Relaxed structures: Bi2FeAlO6

Hydrostatic pressure was applied to Bi2FeAlO6. The atoms and the lattice relaxed at each pressure.

Bi2FeAlO6 (C2/m), spin-polarized, unstable to distortion according to a learned potential, relaxed in AM05 (SIESTA):
{"group": "C2/m", "cell": {"a": 5.411, "b": 5.335, "c": 7.634, "beta": 90.47}, "sites": [["Al", "2d", 0, 0.5, 0.5], ["Bi", "4i", 0.0385, 0, 0.2509], ["Fe", "2b", 0, 0.5, 0], ["O", "4e", 0.25, 0.25, 0], ["O", "4f", 0.25, 0.25, 0.5], ["O", "4i", 0.022, 0.5, 0.748]]}

Bi2FeAlO6 (C2/m), at 2 GPa, spin-polarized, relaxed in PBEsol (VASP):
{"group": "C2/m", "cell": {"a": 5.439, "b": 5.291, "c": 7.573, "beta": 90.38}, "sites": [["Al", "2d", 0, 0.5, 0.5], ["Bi", "4i", 0.0599, 0, 0.2506], ["Fe", "2b", 0, 0.5, 0], ["O", "4e", 0.25, 0.25, 0], ["O", "4f", 0.25, 0.25, 0.5], ["O", "4i", 0.0238, 0.5, 0.7467]]}

Bi2FeAlO6 (C2/m), at 2 GPa, spin-polarized, relaxed in AM05 (SIESTA):
{"group": "C2/m", "cell": {"a": 5.384, "b": 5.319, "c": 7.606, "beta": 90.46}, "sites": [["Al", "2d", 0, 0.5, 0.5], ["Bi", "4i", 0.0351, 0, 0.2509], ["Fe", "2b", 0, 0.5, 0], ["O", "4e", 0.25, 0.25, 0], ["O", "4f", 0.25, 0.25, 0.5], ["O", "4i", 0.0213, 0.5, 0.748]]}

Bi2FeAlO6 (C2/m), at 4 GPa, spin-polarized, relaxed in PBEsol (VASP):
{"group": "C2/m", "cell": {"a": 5.409, "b": 5.275, "c": 7.546, "beta": 90.4}, "sites": [["Al", "2d", 0, 0.5, 0.5], ["Bi", "4i", 0.056, 0, 0.2506], ["Fe", "2b", 0, 0.5, 0], ["O", "4e", 0.25, 0.25, 0], ["O", "4f", 0.25, 0.25, 0.5], ["O", "4i", 0.0236, 0.5, 0.7468]]}

Bi2FeAlO6 (C2/m), at 4 GPa, spin-polarized, relaxed in AM05 (SIESTA):
{"group": "C2/m", "cell": {"a": 5.355, "b": 5.303, "c": 7.579, "beta": 90.46}, "sites": [["Al", "2d", 0, 0.5, 0.5], ["Bi", "4i", 0.0305, 0, 0.2509], ["Fe", "2b", 0, 0.5, 0], ["O", "4e", 0.25, 0.25, 0], ["O", "4f", 0.25, 0.25, 0.5], ["O", "4i", 0.0199, 0.5, 0.7481]]}

Bi2FeAlO6 (C2/m), at 8 GPa, spin-polarized, relaxed in PBEsol (VASP):
{"group": "C2/m", "cell": {"a": 5.356, "b": 5.248, "c": 7.49, "beta": 90.43}, "sites": [["Al", "2d", 0, 0.5, 0.5], ["Bi", "4i", 0.0487, 0, 0.2504], ["Fe", "2b", 0, 0.5, 0], ["O", "4e", 0.25, 0.25, 0], ["O", "4f", 0.25, 0.25, 0.5], ["O", "4i", 0.0229, 0.5, 0.7473]]}

Bi2FeAlO6 (C2/m), at 8 GPa, spin-polarized, relaxed in AM05 (SIESTA):
{"group": "C2/m", "cell": {"a": 5.306, "b": 5.274, "c": 7.527, "beta": 90.42}, "sites": [["Al", "2d", 0, 0.5, 0.5], ["Bi", "4i", 0.0231, 0, 0.2509], ["Fe", "2b", 0, 0.5, 0], ["O", "4e", 0.25, 0.25, 0], ["O", "4f", 0.25, 0.25, 0.5], ["O", "4i", 0.0171, 0.5, 0.7482]]}
